Relaxed structures: Ta2AsP

The outermost plane of As on both faces of a (010) film of Ta2AsP was replaced by Ge, Sb or Bi. The film has 20 atoms in its cell. They relaxed, at the in-plane lattice that an earlier step gave it.

A (010) film of Ta2AsP, about 8 Å thick ({100} on the underlying tetragonal axes), relaxed in LDA:
20
Lattice="11.3708 0 0 0 3.3275 0 0 0 19.7324" pbc="T T F"
As 0.982 0 6.379
Ta 5.82 0 6.575
P 4.009 1.664 6.555
Ta 8.332 1.664 6.615
Ta 2.885 0 8.087
P 9.441 0 8.118
Ta 11.348 1.664 8.13
As 6.601 1.664 8.316
As 0.938 0 9.866
Ta 5.498 0 9.866
P 3.66 1.664 9.866
Ta 8.642 1.664 9.866
As 6.601 1.664 11.416
Ta 2.885 0 11.645
P 9.441 0 11.614
Ta 11.348 1.664 11.602
Ta 8.332 1.664 13.118
Ta 5.82 0 13.158
P 4.009 1.664 13.178
As 0.982 0 13.353

A (010) film of Ta2AsP, about 8 Å thick ({100} on the underlying tetragonal axes), with Ge for the outermost As, relaxed in LDA:
20
Lattice="11.3708 0 0 0 3.3275 0 0 0 19.9747" pbc="T T F"
Ge 0.978 0 6.375
Ta 5.849 0 6.687
P 4.012 1.664 6.661
Ta 8.325 1.664 6.73
Ta 2.892 0 8.195
P 9.449 0 8.222
Ta 11.319 1.664 8.301
As 6.603 1.664 8.442
As 0.945 0 9.987
Ta 5.48 0 9.987
P 3.631 1.664 9.987
Ta 8.663 1.664 9.987
As 6.603 1.664 11.533
Ta 11.319 1.664 11.674
Ta 2.892 0 11.779
P 9.449 0 11.753
Ta 8.325 1.664 13.244
Ta 5.849 0 13.288
P 4.012 1.664 13.313
Ge 0.978 0 13.599

A (010) film of Ta2AsP, about 8 Å thick ({100} on the underlying tetragonal axes), with Sb for the outermost As, relaxed in LDA:
20
Lattice="11.3708 0 0 0 3.3275 0 0 0 19.9747" pbc="T T F"
Sb 0.823 0 6.129
Ta 5.817 0 6.683
P 4 1.664 6.698
Ta 8.43 1.664 6.733
Ta 2.894 0 8.238
P 9.459 0 8.274
Ta 11.309 1.664 8.332
As 6.629 1.664 8.395
As 0.966 0 9.987
Ta 5.553 0 9.987
P 3.708 1.664 9.987
Ta 8.624 1.664 9.987
As 6.629 1.664 11.58
Ta 11.309 1.664 11.642
Ta 2.894 0 11.737
P 9.459 0 11.7
Ta 8.43 1.664 13.242
Ta 5.817 0 13.292
P 4 1.664 13.277
Sb 0.823 0 13.846

A (010) film of Ta2AsP, about 8 Å thick ({100} on the underlying tetragonal axes), with Bi for the outermost As, relaxed in LDA:
20
Lattice="11.3708 0 0 0 3.3275 0 0 0 19.9747" pbc="T T F"
Bi 11.124 0 5.698
Ta 5.867 0 6.669
P 4.046 1.664 6.731
Ta 8.688 1.664 6.736
Ta 3.061 0 8.278
P 9.555 0 8.347
Ta 0.03 1.664 8.328
As 6.749 1.664 8.334
As 1.081 0 9.987
Ta 5.697 0 9.987
P 3.86 1.664 9.987
Ta 8.693 1.664 9.987
P 9.555 0 11.627
Ta 0.03 1.664 11.647
As 6.749 1.664 11.64
Ta 3.061 0 11.697
P 4.046 1.664 13.244
Ta 8.688 1.664 13.238
Ta 5.867 0 13.306
Bi 11.124 0 14.277
